Relaxed structures from a DFT study of interstitial H in ZrO2 (P21/c)

They can include metastable forms, forms that only their symmetry keeps from distorting, and reference structures, such as a clean host or a free molecule. Many lattices were held, and may come from another functional.

A supercell with the defect (1 H, 48 O and 24 Zr atoms, charge +1), relaxed in r2SCAN:
73
Lattice="6.0116 -5.229 -5.2649 6.0116 5.229 -5.2649 9.4467 0 5.2437" pbc="T T T"
Zr 12.763 0.263 -9.004
O 11.304 1.373 -7.998
O 11.849 -1.333 -7.797
O 13.652 0.837 -7.096
O 8.506 0.847 -7.03
Zr 10.24 -0.234 -6.782
Zr 15.428 -0.186 -6.748
Zr 7.341 -2.84 -6.367
Zr 7.351 2.419 -6.361
O 14.255 -1.763 -6.171
O 9.08 -1.768 -6.087
O 9.115 3.454 -6.112
O 10.924 1.263 -5.373
O 16.07 1.269 -5.381
O 6.258 -1.262 -5.154
O 11.407 -1.276 -5.163
O 16.561 -1.258 -5.16
O 6.239 3.984 -5.153
O 13.246 1.75 -4.454
O 8.093 -3.523 -4.437
O 8.082 1.83 -4.382
Zr 9.83 -2.384 -4.163
Zr 14.995 -2.405 -4.182
Zr 9.901 2.74 -4.204
Zr 14.988 2.832 -4.166
Zr 6.918 0.225 -3.736
Zr 12.098 0.196 -3.74
Zr 17.227 0.219 -3.736
O 8.728 4.527 -3.627
O 13.832 -0.862 -3.488
O 18.973 -0.851 -3.47
O 8.662 -0.846 -3.482
O 10.465 -3.899 -2.757
O 10.508 1.318 -2.756
O 15.652 1.351 -2.756
O 5.338 1.357 -2.741
O 10.981 -1.359 -2.534
O 16.141 -1.353 -2.537
O 5.834 -1.339 -2.535
O 10.92 3.867 -2.541
O 12.797 -4.37 -1.823
O 7.651 0.839 -1.798
O 2.503 0.855 -1.801
O 12.829 0.861 -1.821
Zr 4.26 -0.22 -1.55
Zr 9.403 -0.22 -1.537
Zr 14.576 -0.211 -1.545
Zr 6.509 -2.826 -1.113
Zr 11.642 -2.824 -1.114
Zr 6.487 2.392 -1.113
Zr 11.638 2.392 -1.124
O 13.375 -1.743 -0.852
O 8.243 -1.772 -0.849
O 13.369 3.477 -0.847
O 15.182 -3.944 -0.121
O 4.89 1.25 -0.106
O 10.059 1.271 -0.13
O 15.231 1.277 -0.124
O 5.412 -1.276 0.103
O 10.545 -1.266 0.102
O 12.373 -3.463 0.819
O 7.228 1.763 0.808
O 12.374 1.762 0.81
Zr 14.101 -2.36 1.075
Zr 14.114 2.821 1.077
H 3.087 0.082 1.181
Zr 6.066 0.22 1.516
Zr 11.198 0.223 1.514
O 7.792 -0.865 1.791
O 12.948 -0.835 1.774
O 9.621 1.349 2.507
O 10.116 -1.342 2.734
Zr 8.529 -0.22 3.713

A supercell with the defect (1 H, 96 O and 48 Zr atoms, charge +1), relaxed in r2SCAN:
145
Lattice="-4.2939 10.4579 -5.2507 -4.2939 -10.4579 -5.2507 -6.8705 0 10.5227" pbc="T T T"
Zr -7.849 0.265 -8.978
O -8.764 -1.326 -7.772
O -6.958 0.848 -7.07
O -6.941 -4.381 -7.04
Zr -10.373 -0.224 -6.751
Zr -8.113 -2.831 -6.355
Zr -8.108 2.405 -6.339
O -6.354 -1.757 -6.15
O -6.369 3.476 -6.073
O -4.536 -3.958 -5.371
O -9.686 1.265 -5.355
O -4.537 1.273 -5.355
O -4.518 6.504 -5.355
O -4.565 -9.172 -5.35
O -9.204 -1.272 -5.142
O -7.369 -3.457 -4.431
O -7.361 1.756 -4.424
O -7.372 6.984 -4.415
Zr -5.658 -7.589 -4.152
Zr -5.622 -2.402 -4.155
Zr -5.64 8.053 -4.151
Zr -10.778 -2.405 -4.143
Zr -5.627 2.847 -4.139
Zr -8.552 -5.002 -3.725
Zr -3.393 -5.01 -3.725
Zr -8.535 0.215 -3.729
Zr -3.387 0.221 -3.713
Zr -8.548 5.444 -3.715
Zr -3.386 5.453 -3.718
O -6.807 -6.063 -3.453
O -11.948 -0.858 -3.456
O -6.788 -0.853 -3.473
O -6.804 4.373 -3.444
O -5.013 -9.083 -2.725
O -10.123 -3.885 -2.724
O -4.967 -3.875 -2.74
O -10.114 1.34 -2.728
O -4.965 1.356 -2.732
O -4.966 6.588 -2.729
O -4.486 -6.569 -2.508
O -9.621 -1.353 -2.517
O -4.48 -1.345 -2.511
O -9.631 3.875 -2.497
O -4.479 3.895 -2.511
O -7.795 -4.366 -1.798
O -2.644 -4.369 -1.795
O -12.943 0.852 -1.786
O -7.797 0.854 -1.795
O -2.649 0.859 -1.789
O -7.803 6.086 -1.785
Zr -6.056 -5.446 -1.513
Zr -11.193 -0.227 -1.538
Zr -6.052 -0.215 -1.523
Zr -6.063 5.013 -1.514
Zr -8.952 -2.83 -1.101
Zr -3.824 -2.832 -1.1
Zr -8.973 2.388 -1.089
Zr -3.83 2.401 -1.097
Zr -8.98 7.621 -1.088
O -7.232 -6.983 -0.821
O -12.357 -1.775 -0.827
O -7.224 -1.756 -0.825
O -2.078 -1.764 -0.829
O -7.236 3.47 -0.817
O -2.086 3.479 -0.833
O -7.235 8.692 -0.822
O -10.548 -3.961 -0.095
O -5.397 -3.963 -0.105
O -10.566 1.248 -0.091
O -5.402 1.266 -0.106
O -10.55 6.493 -0.093
O -5.397 6.497 -0.104
O -10.062 -6.495 0.122
O -4.909 -6.5 0.123
O -10.049 -1.275 0.122
O -4.909 -1.269 0.12
O -10.067 3.956 0.133
O -4.916 3.963 0.117
O -8.227 -8.703 0.838
O -8.226 -3.482 0.833
O -13.367 1.697 0.84
O -8.233 1.749 0.84
O -3.09 1.769 0.837
O -8.23 6.982 0.848
O -13.387 -3.4 0.9
Zr -6.48 -7.636 1.109
Zr -11.569 -2.488 1.079
Zr -6.482 -2.401 1.112
Zr -6.485 2.83 1.11
Zr -11.639 2.851 1.121
H -12.377 0.083 1.195
Zr -9.376 -5.035 1.544
Zr -9.388 0.212 1.541
Zr -4.253 0.218 1.531
Zr -9.402 5.449 1.546
O -12.741 -0.701 1.659
O -7.653 -6.102 1.82
O -7.667 -0.872 1.816
O -2.497 -0.847 1.8
O -12.823 4.36 1.825
O -7.666 4.365 1.816
O -10.959 -3.909 2.525
O -5.83 -3.887 2.526
O -10.999 1.334 2.528
O -5.832 1.344 2.524
O -10.977 6.574 2.535
O -10.553 -1.362 2.746
O -5.342 -1.35 2.748
O -5.338 3.881 2.742
O -10.488 -6.59 2.755
O -10.496 3.877 2.757
O -10.49 9.107 2.758
O -8.649 -4.372 3.47
O -8.672 0.848 3.472
O -3.516 0.85 3.47
O -8.664 6.08 3.494
Zr -12.064 -5.45 3.744
Zr -6.909 -5.451 3.747
Zr -6.914 -0.22 3.744
Zr -6.916 5 3.731
Zr -12.054 -0.181 3.801
Zr -12.065 5.018 3.753
Zr -9.827 -8.071 4.167
Zr -9.829 -2.836 4.166
Zr -9.823 2.404 4.171
Zr -4.68 2.397 4.161
Zr -9.824 7.64 4.169
O -8.099 -1.752 4.442
O -8.083 3.461 4.434
O -8.1 -6.983 4.453
O -6.258 1.268 5.157
O -10.924 -6.497 5.384
O -10.923 -1.258 5.388
O -5.775 -1.27 5.377
O -10.919 3.966 5.387
O -10.932 9.214 5.383
O -9.088 -3.475 6.095
O -9.089 1.763 6.105
Zr -7.346 -2.401 6.37
Zr -7.341 2.829 6.371
Zr -5.107 0.217 6.788
O -8.52 -0.86 7.072
O -8.507 4.39 7.051
O -6.684 1.34 7.79
Zr -7.783 -0.222 8.99

A supercell with the defect (1 H, 48 O and 24 Zr atoms, charge +1), relaxed in HSE06:
73
Lattice="5.9601 -5.2327 -5.182 5.9601 5.2327 -5.182 9.4124 0 5.2144" pbc="T T T"
Zr 12.664 0.257 -8.853
O 11.218 1.375 -7.859
O 11.751 -1.34 -7.671
O 8.415 0.818 -6.896
O 13.535 0.809 -6.943
Zr 10.157 -0.232 -6.668
Zr 15.317 -0.187 -6.613
Zr 7.279 -2.841 -6.267
Zr 7.288 2.422 -6.261
O 14.17 -1.79 -6.07
O 9.027 -1.799 -6.01
O 9.06 3.426 -6.035
O 10.846 1.258 -5.267
O 15.963 1.263 -5.254
O 6.203 -1.261 -5.081
O 11.323 -1.274 -5.071
O 16.449 -1.257 -5.051
O 6.184 3.989 -5.079
O 8.017 -3.5 -4.336
O 13.137 1.781 -4.333
O 8.005 1.856 -4.283
Zr 9.759 -2.388 -4.082
Zr 14.895 -2.411 -4.083
Zr 9.827 2.74 -4.124
Zr 14.888 2.83 -4.068
Zr 6.868 0.222 -3.669
Zr 12.017 0.193 -3.654
Zr 17.119 0.215 -3.632
O 8.679 4.55 -3.577
O 8.62 -0.818 -3.436
O 13.762 -0.833 -3.426
O 18.874 -0.823 -3.39
O 10.396 -3.9 -2.682
O 10.441 1.323 -2.681
O 5.3 1.36 -2.685
O 15.556 1.355 -2.662
O 10.909 -1.365 -2.475
O 16.04 -1.36 -2.461
O 5.792 -1.345 -2.495
O 10.847 3.867 -2.483
O 12.698 -4.406 -1.735
O 2.464 0.824 -1.75
O 7.584 0.812 -1.729
O 12.731 0.831 -1.732
Zr 4.23 -0.219 -1.523
Zr 9.344 -0.217 -1.489
Zr 14.487 -0.21 -1.479
Zr 6.47 -2.826 -1.078
Zr 11.574 -2.825 -1.061
Zr 6.448 2.396 -1.077
Zr 11.569 2.396 -1.071
O 8.213 -1.803 -0.837
O 13.316 -1.777 -0.822
O 13.311 3.448 -0.818
O 15.099 -3.953 -0.062
O 4.861 1.244 -0.081
O 10.003 1.267 -0.087
O 15.147 1.273 -0.064
O 5.379 -1.275 0.111
O 10.485 -1.264 0.128
O 7.171 1.792 0.846
O 12.288 -3.438 0.874
O 12.287 1.793 0.866
Zr 14.025 -2.368 1.108
Zr 14.037 2.82 1.111
H 3.101 0.102 1.168
Zr 6.037 0.214 1.519
Zr 11.142 0.219 1.534
O 7.773 -0.836 1.77
O 12.902 -0.808 1.77
O 9.577 1.352 2.517
O 10.067 -1.348 2.727
Zr 8.492 -0.218 3.695

A supercell with the defect (1 H, 48 O and 24 Zr atoms, charge +1), relaxed in PBEsol:
73
Lattice="5.9911 -5.2155 -5.237 5.9911 5.2155 -5.237 9.3928 0 5.191" pbc="T T T"
Zr 12.71 0.258 -8.958
O 11.256 1.369 -7.952
O 11.808 -1.335 -7.768
O 13.59 0.817 -7.055
O 8.468 0.827 -6.981
Zr 10.205 -0.24 -6.753
Zr 15.368 -0.195 -6.729
Zr 7.31 -2.842 -6.334
Zr 7.319 2.404 -6.328
O 14.202 -1.774 -6.162
O 9.052 -1.78 -6.074
O 9.086 3.426 -6.1
O 15.995 1.261 -5.361
O 10.874 1.256 -5.347
O 11.367 -1.272 -5.153
O 16.498 -1.256 -5.159
O 6.244 -1.261 -5.136
O 6.223 3.972 -5.135
O 8.064 -3.514 -4.408
O 8.041 1.84 -4.351
O 13.181 1.762 -4.429
Zr 9.796 -2.372 -4.153
Zr 14.934 -2.394 -4.18
Zr 9.859 2.744 -4.193
Zr 14.927 2.829 -4.165
Zr 6.885 0.229 -3.721
Zr 12.038 0.202 -3.733
Zr 17.144 0.223 -3.738
O 8.7 4.532 -3.629
O 8.631 -0.832 -3.487
O 13.778 -0.844 -3.502
O 18.895 -0.834 -3.494
O 15.574 1.348 -2.755
O 10.413 -3.886 -2.747
O 10.453 1.317 -2.747
O 5.31 1.353 -2.725
O 16.074 -1.355 -2.555
O 10.939 -1.357 -2.543
O 5.817 -1.34 -2.536
O 10.878 3.856 -2.55
O 12.731 -4.378 -1.817
O 2.487 0.834 -1.779
O 7.611 0.821 -1.785
O 12.761 0.841 -1.815
Zr 14.512 -0.219 -1.562
Zr 4.247 -0.228 -1.548
Zr 9.366 -0.226 -1.544
Zr 6.473 -2.827 -1.116
Zr 11.582 -2.825 -1.125
Zr 6.453 2.378 -1.115
Zr 11.577 2.378 -1.135
O 8.212 -1.785 -0.873
O 13.319 -1.757 -0.884
O 13.314 3.448 -0.88
O 15.102 -3.936 -0.139
O 4.86 1.244 -0.107
O 10.003 1.264 -0.139
O 15.15 1.269 -0.142
O 5.392 -1.271 0.083
O 10.501 -1.263 0.075
O 12.305 -3.441 0.806
O 7.185 1.772 0.805
O 12.304 1.772 0.798
Zr 14.037 -2.351 1.042
Zr 14.047 2.817 1.044
H 3.056 0.14 1.162
Zr 6.028 0.223 1.495
Zr 11.136 0.226 1.485
O 7.759 -0.847 1.748
O 12.89 -0.819 1.723
O 9.563 1.346 2.48
O 10.069 -1.342 2.688
Zr 8.486 -0.227 3.669
